Crystal record: Mg2VBr6 (C2/m)

The starting structure is a calculated one from the Alexandria database (agm005755898).

Method
The geometry is from r2SCAN+D3(BJ) (VASP, 500 eV cutoff) under symmetry constraints. Single-point runs followed with the hybrid HSE06+D3(BJ) (VASP). Values from rev-vdW-DF2 (VASP) follow a separate relaxation.

Computing times, on virtual CPUs of a shared Intel Xeon server
Method | k-points | One run
r2SCAN+D3(BJ) (VASP) | 7×4×7 | not given
r2SCAN+D3(BJ) (GPAW) | 7×4×7 | 25 min on 8 CPUs
rev-vdW-DF2 (VASP) | 7×4×7 | not given
r2SCAN (VASP) | 7×4×7 | not given
TASK (VASP) | 7×4×7 | not given
HSE06+D3(BJ) (VASP) | 4×2×4 | not given
PBEsol+DMFT (w2dynamics) | 10×4×10 | not given
One run is the wall time to compute the 9-atom cell from scratch, at fixed geometry with those k-points, plus any analysis of its bands, orbitals and charges, which differs between methods. DMFT's k-points and times are for primitive cells, which can have fewer atoms, and one run covers its bands and all the iterations of its loop.

The formation energy's elemental references include the Br2 molecule. The spins were started parallel, and another order may lie lower.

Structure
The crystal is monoclinic (C2/m). Its primitive cell in fractional coordinates:
a, b, c = 3.812, 7.637, 8.529 Å; α, β, γ = 103.29°, 102.91°, 90°
Mg 0.3335 0.6677 0.6669
Mg 0.6665 0.3323 0.3331
V 0 0 0
Br 0.1633 0.0878 0.3265
Br 0.8367 0.9122 0.6735
Br 0.1687 0.577 0.3374
Br 0.8313 0.423 0.6626
Br 0.498 0.7596 0.9959
Br 0.502 0.2404 0.0041

Mg has 6 Br at 2.66 Å; V has 6 Br at 2.64 Å.

Properties
Property | r2SCAN+D3(BJ) | HSE06+D3(BJ) | rev-vdW-DF2
Band gap (eV) | 2.35 | 4.13 | 1.28
Formation energy (eV/atom) | −1.753 | n/a | −1.535
Spin moment per atom (μB) | 0.33 | 0.33 | 0.33
Volume per atom (Å³) | 26.13 | n/a | 26.20

In r2SCAN+D3(BJ) the valence edge is mainly V d; the conduction edge is mainly V d. Dynamical mean-field theory (PBEsol+DMFT in w2dynamics; U = 5.8 eV and J = 0.64 eV on V d; a static U of 3 eV on Br p) describes the paramagnet at 600 K. Such results depend on U and J, and a gap is typically 0.6 eV off. The paramagnet is an insulator, whose states are 87% V d just below the gap and 85% just above. It has a gap of about 2.9 eV and unscreened d moments of up to 3.0 μB.

Stability
At 0 K, the machine-learned potential PET-OMat-S+D3(BJ) finds no imaginary vibration in a supercell of 18 atoms.